Relaxed structures: Sc4SnO8

One point defect at a time was put into Sc4SnO8: O vacancy (next to 1 Sc and 2 Sn); O vacancy (next to 2 Sc and 1 Sn). The perfect cell has 26 atoms. Its lattice was held, and the atoms relaxed.

Sc4SnO8 (C2/m), relaxed in PBEsol (VASP):
{"group": "C2/m", "cell": {"a": 12.898, "b": 3.26, "c": 10.155, "beta": 124.68}, "sites": [["O", "4i", 0.0609, 0.5, 0.9262], ["O", "4i", 0.1067, 0, 0.6876], ["O", "4i", 0.1471, 0.5, 0.4632], ["O", "4i", 0.1613, 0, 0.2237], ["Sc", "4i", 0.0366, 0.5, 0.7143], ["Sc", "4i", 0.2405, 0, 0.6345], ["Sn", "2a", 0, 0, 0]]}

A neutral O vacancy (next to 1 Sc and 2 Sn) in Sc4SnO8 (C2/m), 26-atom cell, relaxed in PBEsol (VASP):
25
Lattice="0 -6.5192 0 6.449 -1.6298 -0.028 0.7074 1.6298 8.3485" pbc="T T T"
Sn 6.349 -8.023 0.025
O 5.298 -6.364 0.587
O 5.216 -3.142 0.593
O 0.847 -0.023 1.844
O 0.832 -3.255 1.903
Sc 4.342 -6.477 2.347
Sc 4.316 -3.243 2.35
O 3.267 -4.877 2.618
O 3.288 -1.596 2.587
Sc 1.239 -4.886 3.038
Sc 1.254 -1.649 3.059
O 5.684 -6.532 3.826
O 5.66 -3.296 3.832
O 1.481 -3.274 4.52
O 1.435 -0.031 4.479
Sc 5.838 -1.675 5.248
Sc 5.919 -4.925 5.289
O 3.809 -1.599 5.747
O 3.856 -5.035 5.788
Sc 2.868 -3.33 5.963
Sc 2.678 -0.048 5.98
O 6.518 -6.62 6.428
O 6.231 -3.28 6.425
O 1.969 -3.368 7.711
Sn 0.924 -1.461 8.252

A neutral O vacancy (next to 2 Sc and 1 Sn) in Sc4SnO8 (C2/m), 26-atom cell, relaxed in PBEsol (VASP):
25
Lattice="0 -6.5192 0 6.449 -1.6298 -0.028 0.7074 1.6298 8.3485" pbc="T T T"
Sn 0.173 -0.011 0.207
O 5.206 -6.433 0.617
O 5.203 -3.353 0.625
O 0.849 -3.271 1.863
Sc 4.272 -3.262 2.339
Sc 4.312 -6.504 2.36
O 3.21 -1.601 2.527
O 3.214 -4.905 2.61
Sc 1.241 -4.79 3.117
Sc 1.223 -1.72 3.1
O 5.706 -6.509 3.828
O 5.684 -3.244 3.777
O 1.432 -0.006 4.352
O 1.493 -3.247 4.483
Sc 5.911 -1.608 5.292
Sc 5.907 -4.937 5.379
O 3.878 -1.59 5.625
O 3.88 -4.923 5.73
Sc 2.764 -0.005 5.9
Sc 2.894 -3.244 5.984
O 6.278 -3.254 6.43
O 6.483 -6.539 6.515
O 1.948 -3.143 7.671
O 1.942 -0.129 7.663
Sn 7.129 -3.262 8.306
